Relaxed structures: GaAlN2

The amount of C in GaAlN2 was varied, by putting it in place of one N atom (site 3 of 8) in cells of 32 and 16 atoms. In each cell the atoms and the lattice relaxed.

GaAlN2 (Pm), relaxed in PBE (Quantum ESPRESSO):
{"group": "Pm", "cell": {"a": 5.483, "b": 3.166, "c": 10.503, "beta": 100.05}, "sites": [["Al", "1a", 0.7504, 0, 0.2493], ["Al", "1a", 0.9998, 0, 0.0007], ["Al", "1b", 0.2483, 0.5, 0.2479], ["Al", "1b", 0.7523, 0.5, 0.7523], ["Ga", "1a", 0.249, 0, 0.7512], ["Ga", "1a", 0.501, 0, 0.4988], ["Ga", "1b", 0.5015, 0.5, 0.0021], ["Ga", "1b", 0.998, 0.5, 0.4977], ["N", "1a", 0.187, 0, 0.5618], ["N", "1a", 0.4357, 0, 0.3064], ["N", "1a", 0.6971, 0, 0.0661], ["N", "1a", 0.9303, 0, 0.8156], ["N", "1b", 0.1794, 0.5, 0.0629], ["N", "1b", 0.4451, 0.5, 0.8123], ["N", "1b", 0.6899, 0.5, 0.5679], ["N", "1b", 0.9352, 0.5, 0.307]]}

C substituting for N (site 3 of 8) in GaAlN2 (Pm), 6.25% C, relaxed in PBE (Quantum ESPRESSO):
32
Lattice="-5.4845 3.1666 0.001 -5.4845 -3.1666 0.001 3.6546 0 10.4093" pbc="T T T"
Ga -8.22 -1.579 0.03
Al -5.49 0 0.013
Al -0.002 0 0.006
Ga -8.22 1.579 0.03
N -4.615 -1.583 0.658
N -7.265 0 0.694
N -1.782 0 0.691
N -4.615 1.583 0.658
Al -4.577 -1.583 2.572
Al -7.309 0 2.577
Al -1.825 0 2.586
Al -4.577 1.583 2.572
N -6.406 -1.576 3.179
N -9.132 0 3.172
N -3.656 0 3.192
N -6.406 1.576 3.179
Ga -6.408 -1.582 5.151
Ga -9.133 0 5.161
Ga -3.65 0 5.184
Ga -6.408 1.582 5.151
N -2.742 -1.582 5.913
N -5.486 0 5.854
C -0.003 0 5.887
N -2.742 1.582 5.913
Al -2.735 -1.581 7.843
Ga -5.49 0 7.831
Ga -0.01 0 7.841
Al -2.735 1.581 7.843
N -4.524 -1.573 8.484
N -7.358 0 8.493
N -1.887 0 8.516
N -4.524 1.573 8.484

C substituting for N (site 3 of 8) in GaAlN2 (Pm), 12.5% C, relaxed in PBE (Quantum ESPRESSO):
16
Lattice="0 -3.1434 0 -5.5291 0 -0.0181 1.8089 0 -10.4601" pbc="T T T"
Ga -0.952 -1.572 -10.436
Al 1.802 0 -10.449
N -2.84 -1.572 -9.81
N 0.017 0 -9.774
Al -2.793 -1.572 -7.894
Al -0.03 0 -7.89
N 0.889 -1.572 -7.289
N -1.853 0 -7.282
Ga 0.852 -1.572 -5.328
Ga -1.844 0 -5.278
C -3.678 0 -4.552
N -0.93 -1.572 -4.522
Al -0.92 -1.572 -2.578
Ga -3.701 0 -2.578
N -2.714 -1.572 -1.925
N -0.058 0 -1.902
